HfTaCrC3 (P3m1)

This crystal was built from HfTaNbC3 (P3m1; itself made from TaC by substitution) by replacing Nb by Cr.

Method
Structure relaxed by PBE in the program VASP. Relaxed separately: the machine-learned potential SevenNet-0.

Computing times, on virtual CPUs of a shared server
Method | k-points | One run
PBE (VASP) | 14×14×5 | 4.2 min on 1 CPU
MS2 (VASP) | 14×14×5 | 7.7 min on 1 CPU
SevenNet-0 | n/a | under 1 s on 1 CPU
One run is the wall time to compute the 6-atom cell from scratch, at fixed geometry with those k-points, plus any analysis of its bands, orbitals and charges, which differs between methods.

The formation energy's elemental references include diamond-cubic C. The plasma energy is the unscreened one, from the bands' slopes on the Fermi surface, which was sampled on a fine grid of its own, and not on the k-mesh. It is not the plasmon's energy, which is shifted by transitions between bands. Among metals that have been measured, Drude fits to optical data mostly come within 10% of such values for simple and noble metals. They are up to about 40% lower for transition metals and their compounds, and lower still for strongly correlated ones. The mean over directions is a root mean square. Spin-orbit coupling can matter with Hf and Ta: in tests on metals with 5d elements, it lowered the plasma energy by 5% typically and 17% at most. Bulk HfTaCrC3 was computed with parallel spins. At its relaxed geometry under PBE, the lower of two antiparallel starts ends about 55 meV per magnetic atom lower, so the moment, gap and stability given are not the ground state's.

Properties
Property | PBE | SevenNet-0
Formation energy (eV/atom) | −0.489 | −0.504
Spin moment per atom (μB) | 0.29 | n/a
Volume per atom (Å³) | 10.83 | 10.75
Drude plasma energy (mean over directions), in eV | 3.96 | n/a

It has no band gap in PBE, and the states at the Fermi level are mainly Cr d.

Stability
At 0 K, SevenNet-0 finds no imaginary vibration in a supercell of 24 atoms.

Structure
data_HfTaCrC3
_symmetry_space_group_name_H-M 'P3m1'
_symmetry_Int_Tables_number 156
_cell_length_a 3.169
_cell_length_b 3.169
_cell_length_c 7.471
_cell_angle_alpha 90
_cell_angle_beta 90
_cell_angle_gamma 120
loop_
_atom_site_label
_atom_site_fract_x
_atom_site_fract_y
_atom_site_fract_z
C1 0.3333 0.6667 0.8245
C2 0 0 0.4851
C3 0.6667 0.3333 0.1895
Cr1 0.3333 0.6667 0.3379
Hf1 0 0 0.0133
Ta1 0.6667 0.3333 0.6497